Relaxed structures: SrCu3Si2

Films of SrCu3Si2 with (10-10) faces were cut to different thicknesses. Each has the bulk's composition, and bare surfaces. Indices refer to the conventional cell of the ordered crystal (P63/mmc). The in-plane lattice was held at the bulk's, and all atoms relaxed.

SrCu3Si2 (P63/mmc), relaxed in PBEsol:
{"group": "P6_3/mmc", "cell": {"a": 4.014, "c": 14.159}, "sites": [["Cu", "2a", 0, 0, 0], ["Cu", "4f", "1/3", "2/3", 0.0747], ["Si", "4f", "1/3", "2/3", 0.5989], ["Sr", "2b", 0, 0, 0.25]]}

SrCu3Si2 (P63/mmc), relaxed in r2SCAN+D3(BJ):
{"group": "P6_3/mmc", "cell": {"a": 4.007, "c": 14.229}, "sites": [["Cu", "2a", 0, 0, 0], ["Cu", "4f", "1/3", "2/3", 0.0734], ["Si", "4f", "1/3", "2/3", 0.5989], ["Sr", "2b", 0, 0, 0.25]]}

The (10-10) surface of SrCu3Si2 (P63/mmc), 3.5 Å film, relaxed in r2SCAN:
12
Lattice="4.0313 0 0 0 14.384 0 0 0 15.3176" pbc="T T F"
Cu 0 2.393 6.413
Cu 0 4.799 6.413
Sr 2.016 10.788 6.908
Si 0 8.211 7.066
Si 0 13.365 7.066
Cu 2.016 0 7.659
Cu 2.016 7.192 7.659
Si 0 1.019 8.251
Si 0 6.173 8.251
Sr 2.016 3.596 8.409
Cu 0 9.585 8.904
Cu 0 11.991 8.904

The (10-10) surface of SrCu3Si2 (P63/mmc), 3.5 Å film, relaxed in PBEsol:
12
Lattice="4.0141 0 0 0 14.1591 0 0 0 15.3176" pbc="T T F"
Cu 0 2.337 6.479
Cu 0 4.742 6.479
Sr 2.007 10.619 6.888
Si 0 8.067 7
Si 0 13.172 7
Cu 2.007 0 7.659
Cu 2.007 7.08 7.659
Si 0 0.987 8.317
Si 0 6.092 8.317
Sr 2.007 3.54 8.43
Cu 0 9.417 8.839
Cu 0 11.822 8.839

The (10-10) surface of SrCu3Si2 (P63/mmc), 7.0 Å film, relaxed in r2SCAN:
24
Lattice="4.0313 0 0 0 14.384 0 0 0 18.794" pbc="T T F"
Cu 0 1.016 6.338
Cu 0 6.176 6.338
Si 0 8.42 6.661
Si 0 13.156 6.661
Sr 2.016 3.596 7.332
Sr 2.016 10.788 7.487
Cu 2.016 7.386 7.624
Cu 2.016 14.19 7.624
Si 0 1.326 8.549
Si 0 5.866 8.549
Cu 0 8.298 9.012
Cu 0 13.278 9.012
Cu 2.016 1.106 9.782
Cu 2.016 6.086 9.782
Si 2.016 8.518 10.245
Si 2.016 13.058 10.245
Cu 0 0.194 11.17
Cu 0 6.998 11.17
Sr 0 3.596 11.307
Sr 0 10.788 11.462
Si 2.016 1.228 12.133
Si 2.016 5.964 12.133
Cu 2.016 8.208 12.456
Cu 2.016 13.368 12.456

The (10-10) surface of SrCu3Si2 (P63/mmc), 7.0 Å film, relaxed in PBEsol:
24
Lattice="4.0141 0 0 0 14.1591 0 0 0 18.794" pbc="T T F"
Cu 0 1.006 6.357
Cu 0 6.073 6.357
Si 0 8.319 6.68
Si 0 12.92 6.68
Sr 2.007 3.54 7.329
Cu 2.007 7.263 7.607
Sr 2.007 10.619 7.585
Cu 2.007 13.976 7.607
Si 0 1.348 8.57
Si 0 5.732 8.57
Cu 0 8.162 9.021
Cu 0 13.077 9.021
Cu 2.007 1.082 9.773
Cu 2.007 5.997 9.773
Si 2.007 8.428 10.224
Si 2.007 12.811 10.224
Cu 0 0.183 11.187
Sr 0 3.54 11.209
Cu 0 6.896 11.187
Sr 0 10.619 11.465
Si 2.007 1.239 12.114
Si 2.007 5.84 12.114
Cu 2.007 8.086 12.437
Cu 2.007 13.153 12.437

The (10-10) surface of SrCu3Si2 (P63/mmc), 10.4 Å film, relaxed in r2SCAN:
36
Lattice="4.0313 0 0 0 14.384 0 0 0 22.2704" pbc="T T F"
Cu 0 1.065 6.099
Cu 0 6.127 6.099
Si 0 8.33 6.653
Si 0 13.246 6.653
Sr 2.016 3.596 7.078
Cu 2.016 7.327 7.481
Cu 2.016 14.249 7.481
Sr 2.016 10.788 7.567
Si 0 1.27 8.329
Si 0 5.922 8.329
Cu 0 8.293 8.992
Cu 0 13.283 8.992
Cu 2.016 1.091 9.639
Cu 2.016 6.101 9.639
Si 2.016 8.516 10.278
Si 2.016 13.06 10.278
Sr 0 3.596 10.846
Cu 0 0 11.135
Cu 0 7.192 11.135
Sr 0 10.788 11.424
Si 2.016 1.324 11.992
Si 2.016 5.868 11.992
Cu 2.016 8.284 12.632
Cu 2.016 13.293 12.632
Cu 0 1.101 13.278
Cu 0 6.091 13.278
Si 0 8.462 13.941
Si 0 13.114 13.941
Sr 2.016 3.596 14.704
Cu 2.016 0.135 14.789
Cu 2.016 7.057 14.789
Sr 2.016 10.788 15.193
Si 0 1.138 15.617
Si 0 6.054 15.617
Cu 0 8.257 16.171
Cu 0 13.319 16.171

The (10-10) surface of SrCu3Si2 (P63/mmc), 10.4 Å film, relaxed in PBEsol:
36
Lattice="4.0141 0 0 0 14.1591 0 0 0 22.2704" pbc="T T F"
Cu 0 1.11 6.252
Cu 0 5.97 6.252
Si 0 8.196 6.638
Si 0 13.043 6.638
Sr 2.007 3.54 7.207
Sr 2.007 10.619 7.549
Cu 2.007 7.223 7.606
Cu 2.007 14.016 7.606
Si 0 1.276 8.496
Si 0 5.804 8.496
Cu 0 8.204 8.973
Cu 0 13.035 8.973
Cu 2.007 1.089 9.77
Cu 2.007 5.991 9.77
Si 2.007 8.477 10.167
Si 2.007 12.761 10.167
Sr 0 3.54 10.91
Cu 0 0 11.135
Cu 0 7.08 11.135
Sr 0 10.619 11.36
Si 2.007 1.398 12.104
Si 2.007 5.682 12.104
Cu 2.007 8.168 12.5
Cu 2.007 13.07 12.5
Cu 0 1.125 13.297
Cu 0 5.955 13.297
Si 0 8.355 13.775
Si 0 12.884 13.775
Cu 2.007 0.144 14.664
Sr 2.007 3.54 14.721
Cu 2.007 6.936 14.664
Sr 2.007 10.619 15.063
Si 0 1.116 15.632
Si 0 5.963 15.632
Cu 0 8.189 16.018
Cu 0 13.049 16.018

The (10-10) surface of SrCu3Si2 (P63/mmc), 10.4 Å film, relaxed in r2SCAN+D3(BJ):
36
Lattice="4.0072 0 0 0 14.2304 0 0 0 22.2704" pbc="T T F"
Cu 0 1.088 6.155
Cu 0 6.027 6.155
Si 0 8.235 6.65
Si 0 13.111 6.65
Sr 2.004 3.558 7.126
Cu 2.004 7.26 7.554
Sr 2.004 10.673 7.573
Cu 2.004 14.086 7.554
Si 0 1.265 8.389
Si 0 5.85 8.389
Cu 0 8.227 8.989
Cu 0 13.119 8.989
Cu 2.004 1.089 9.698
Cu 2.004 6.026 9.698
Si 2.004 8.472 10.235
Si 2.004 12.874 10.235
Sr 0 3.558 10.856
Cu 0 0 11.135
Cu 0 7.115 11.135
Sr 0 10.673 11.415
Si 2.004 1.357 12.035
Si 2.004 5.758 12.035
Cu 2.004 8.204 12.572
Cu 2.004 13.141 12.572
Cu 0 1.111 13.281
Cu 0 6.004 13.281
Si 0 8.38 13.881
Si 0 12.965 13.881
Cu 2.004 0.144 14.717
Sr 2.004 3.558 14.697
Cu 2.004 6.971 14.717
Sr 2.004 10.673 15.144
Si 0 1.12 15.62
Si 0 5.995 15.62
Cu 0 8.204 16.115
Cu 0 13.142 16.115
